Computed properties of Hf2RuPdP2 (P-4m2)

Hf2RuPdP2 was built from Hf2RuPdBi2 (I-42d) by replacing Bi by P, then rearranging the Ru and Pd atoms into a pattern of space group P-4m2.

Method
We optimised the atoms and lattice with plane-wave r2SCAN in VASP, keeping the symmetry. For comparison we relaxed it with the hybrid HSE06 (VASP) and PBEsol (VASP).

Computing times, on virtual CPUs of a shared Intel Xeon server
Method | k-points | One run
r2SCAN (VASP) | 9×9×6 | not given
PBEsol (VASP) | 9×9×6 | not given
MS1 (VASP) | 9×9×6 | not given
TPSS (VASP) | 9×9×6 | not given
B1WC (VASP) | 4×4×3 | not given
HSE06 (VASP) | 4×4×3 | not given
RPA@r2SCAN (VASP) | n/a | not given
PBEsol+DMFT (w2dynamics) | 10×10×8 | 6.4 min on 8 CPUs
One run is the wall time to compute the 6-atom cell from scratch, at fixed geometry with those k-points, plus any analysis of its bands, orbitals and charges, which differs between methods. Semilocal runs correct the energies, forces and stresses of B1WC (VASP) and HSE06 (VASP) for a coarse k-mesh, and a single run's time leaves them out. The RPA's time for a cell covers about twenty starts of its program, on the primitive cell and several k-meshes, which count as one run. DMFT's k-points and times are for primitive cells, which can have fewer atoms, and one run covers its bands and all the iterations of its loop.

The formation energy's elemental references include orthorhombic P. The HSE06 k-mesh is coarse, which can put its gap about 0.05 eV off.

Structure
The crystal is tetragonal (P-4m2). Its primitive cell in extended XYZ format, in Å:
6
Lattice="2.9597 -2.9597 0 2.9597 2.9597 0 0 0 6.0207" pbc="T T T"
Ru 2.96 0 3.01
Pd 0 0 0
Hf 1.48 1.48 4.507
Hf 1.48 -1.48 1.513
P 1.48 -1.48 4.427
P 1.48 1.48 1.593

Properties
Property | r2SCAN | HSE06 | PBEsol
Band gap (eV) | 0.78 | 1.22 | 0.48
Formation energy (eV/atom) | −0.872 | −0.971 | −0.812
Volume per atom (Å³) | 17.58 | 17.37 | 17.28
Bulk modulus (GPa) | 168 | n/a | 172
Harmonic-mean electron mass (m_e) | 0.534 | n/a | 0.500
Harmonic-mean hole mass (m_e) | 0.61 | 0.57 | 0.61

In r2SCAN the gap is indirect; the conduction edge is mainly P s and Hf s. Local-orbital LDA in the program SIESTA disagrees on the harmonic-mean electron mass, giving 0.290 m_e. Dynamical mean-field theory (PBEsol+DMFT in w2dynamics; U = 4.7 eV and J = 0.62 eV on Ru d; a static U of 2 eV on P p) describes the paramagnet at 600 K. Such results depend on U and J, and a gap is typically 0.6 eV off. The paramagnet is an insulator, whose states are 30% Ru d just below the gap and 13% just above. It has a gap of about 0.5 eV and no large unscreened d moment.

Stability
At 0 K, PBEsol finds no imaginary vibration at the zone centre. The RPA's numerical error is about 5 meV per atom in a crystal with a clear gap and 15 in one without, or at times three times that, so it doesn't resolve smaller differences. In RPA@r2SCAN (VASP), at the r2SCAN geometry, this crystal's formation energy from the elements is −0.766 eV/atom.